Relaxed structures: YTiAl2O6

The amount of Pb in YTiAl2O6 was varied, by putting it in place of one Al atom (site 1 of 2) in cells of 40 and 20 atoms. In each cell the atoms and the lattice relaxed.

Pb substituting for Al (site 1 of 2) in YTiAl2O6 (R3), 12.5% Pb, spin-polarized, relaxed in r2SCAN (VASP):
{"group": "R3", "cell": {"a": 10.457, "c": 13.664}, "sites": [["Al", "3a", 0, 0, 0.6478], ["Al", "9b", 0.1655, 0.8261, 0.9864], ["Al", "9b", 0.1676, 0.829, 0.1928], ["O", "9b", 0.0027, 0.3349, 0.9156], ["O", "9b", 0.015, 0.1945, 0.0699], ["O", "9b", 0.0189, 0.8454, 0.2645], ["O", "9b", 0.0201, 0.7152, 0.0914], ["O", "9b", 0.024, 0.1557, 0.7392], ["O", "9b", 0.1197, 0.6721, 0.5858], ["O", "9b", 0.1682, 0.1596, 0.5875], ["O", "9b", 0.1889, 0.4764, 0.0846], ["Pb", "3a", 0, 0, 0.8868], ["Ti", "3a", 0, 0, 0.3527], ["Ti", "9b", 0.0016, 0.5026, 0.3469], ["Y", "3a", 0, 0, 0.143], ["Y", "9b", 0.0015, 0.5036, 0.1252]]}

Pb substituting for Al (site 1 of 2) in YTiAl2O6 (R3), 12.5% Pb, spin-polarized, relaxed in PBEsol (VASP):
{"group": "R3", "cell": {"a": 10.429, "c": 13.624}, "sites": [["Al", "3a", 0, 0, 0.6478], ["Al", "9b", 0.1664, 0.8267, 0.9856], ["Al", "9b", 0.1681, 0.8291, 0.1929], ["O", "9b", 0.0003, 0.3349, 0.5824], ["O", "9b", 0.0134, 0.1938, 0.0703], ["O", "9b", 0.0183, 0.715, 0.091], ["O", "9b", 0.0192, 0.8458, 0.2647], ["O", "9b", 0.0244, 0.1565, 0.7395], ["O", "9b", 0.12, 0.6732, 0.5848], ["O", "9b", 0.1676, 0.1615, 0.5875], ["O", "9b", 0.1887, 0.4761, 0.0853], ["Pb", "3a", 0, 0, 0.8873], ["Ti", "3a", 0, 0, 0.3529], ["Ti", "9b", 0.0007, 0.503, 0.3473], ["Y", "3a", 0, 0, 0.1442], ["Y", "9b", 0.0013, 0.5034, 0.1247]]}

Pb substituting for Al (site 1 of 2) in YTiAl2O6 (R3), 25% Pb, spin-polarized, relaxed in r2SCAN (VASP) (doubtful: the cells may differ in a second way, such as a distortion that only some of them made, so their differences needn't come from the stated change):
20
Lattice="-2.5854 4.478 0 2.5854 4.478 0 -2.5854 1.4927 -9.7572" pbc="T T T"
Ti -2.585 4.478 -9.665
O -1.546 3.151 -8.898
O -1.956 6.042 -8.898
O -1.669 8.719 -8.898
Y 0 5.971 -7.812
Pb -2.585 7.463 -6.312
O -2.721 2.953 -5.946
O -1.197 5.123 -5.946
O -3.839 5.358 -5.946
Al -2.585 4.478 -4.903
Ti 0 5.971 -4.631
O -2.129 3.11 -3.558
O 1.172 4.767 -3.558
O -1.629 5.558 -3.558
Y 0 2.985 -2.9
Al -2.585 4.478 -2.054
O -0.819 1.508 -1.259
O -0.87 4.434 -1.259
O -0.896 7.493 -1.259
Al 0 5.971 -0.315

Pb substituting for Al (site 1 of 2) in YTiAl2O6 (R3), 25% Pb, spin-polarized, relaxed in PBEsol (VASP) (doubtful: the cells may differ in a second way, such as a distortion that only some of them made, so their differences needn't come from the stated change):
20
Lattice="-2.5817 4.4717 0 2.5817 4.4717 0 -2.5817 1.4906 -9.6792" pbc="T T T"
Ti -2.582 4.472 -9.567
O -1.536 3.152 -8.799
O -1.962 6.037 -8.799
O -1.666 8.698 -8.799
Y 0 5.962 -7.757
Pb -2.582 7.453 -6.292
O -2.714 2.944 -5.925
O -1.193 5.121 -5.925
O -3.839 5.35 -5.925
Al -2.582 4.472 -4.878
Ti 0 5.962 -4.602
O -2.12 3.101 -3.529
O 1.164 4.757 -3.529
O -1.626 5.557 -3.529
Y 0 2.981 -2.87
Al -2.582 4.472 -2.038
O -0.816 1.512 -1.24
O -0.864 4.422 -1.24
O -0.902 7.48 -1.24
Al 0 5.962 -0.311
